Crystal record: VIr5Ag2B2 (P4/mbm)

The starting structure is that of Mg2MnIr5B2 (P4/mbm), with Mn replaced by V, and Mg replaced by Ag.

Method
VASP relaxed the atoms and the lattice in PBE, with PBE PAW potentials (B, V_pv, Ag, Ir), a 520 eV cutoff, Gaussian smearing of 0.1 eV and 3×3×9 k-points along the computed cell's own vectors. The spins are collinear and spin–orbit coupling is left out, so no moment has an orbital part. An atom's moment is the part within a sphere round it, so the atoms' moments needn't add up to the cell's.

Computing times, on virtual CPUs of a shared Intel Xeon server
Method | k-points | Work | Runs | Total CPU time
PBE (VASP) | 3×3×9 | 1 cell of 20 atoms, relaxed | 3 | 57 min
A total includes any relaxation, mostly from another method's geometry, and further runs for band edges, spin states, other properties or references, whose cells and meshes can differ.

A machine-learned potential finds that the relaxed structure, once disturbed, distorts and gains about 15 meV per atom or more. The PBE formation energy is against the pure elements, each relaxed by the same method, and has no fitted corrections. In a test on known compounds, such values lay typically 0.05 eV per atom from measured enthalpies, and over 0.18 in one case of ten. It doesn't show whether the crystal is stable against other compounds.

Structure
The crystal is tetragonal (P4/mbm). Its 20-atom cell in fractional coordinates:
a, b, c = 9.685, 9.685, 2.876 Å; α, β, γ = 90°, 90°, 90°
B 0.6234 0.1234 0
B 0.3766 0.8766 0
B 0.1234 0.3766 0
B 0.8766 0.6234 0
V 0.5 0.5 0
V 0 0 0
Ag 0.8207 0.3207 0
Ag 0.1793 0.6793 0
Ag 0.3207 0.1793 0
Ag 0.6793 0.8207 0
Ir 0.5 0 0.5
Ir 0 0.5 0.5
Ir 0.7145 0.5656 0.5
Ir 0.2855 0.4344 0.5
Ir 0.2145 0.9344 0.5
Ir 0.7855 0.0656 0.5
Ir 0.4344 0.7145 0.5
Ir 0.5656 0.2855 0.5
Ir 0.0656 0.2145 0.5
Ir 0.9344 0.7855 0.5

Spin moments in μB, in the same order of atoms:
PBE: 0.00 0.00 0.00 0.00 0.00 0.00 0.00 0.00 0.00 0.00 0.00 0.00 0.00 0.00 0.00 0.00 0.00 0.00 0.00 0.00

Results
Property | Method and value
Net spin moment of the 20-atom cell | PBE gives 0.00 μB
Formation energy | PBE gives 0.003 eV/atom
Volume | PBE gives 13.49 Å³ per atom

In PBE the state given has no atom with a moment of 0.1 μB or more, and no gap or one of under 0.1 eV. Its spins started with sizes of 2.5 μB on V. The crystal was first relaxed from a start with parallel spins, and one other pattern of signs was then tried at that geometry. That ended with much the same moments as the first. An order that wasn't tried may lie lower. The relaxation kept the symmetry of the atoms and their starting spins. Any distortions of under 0.02 Å were then averaged out.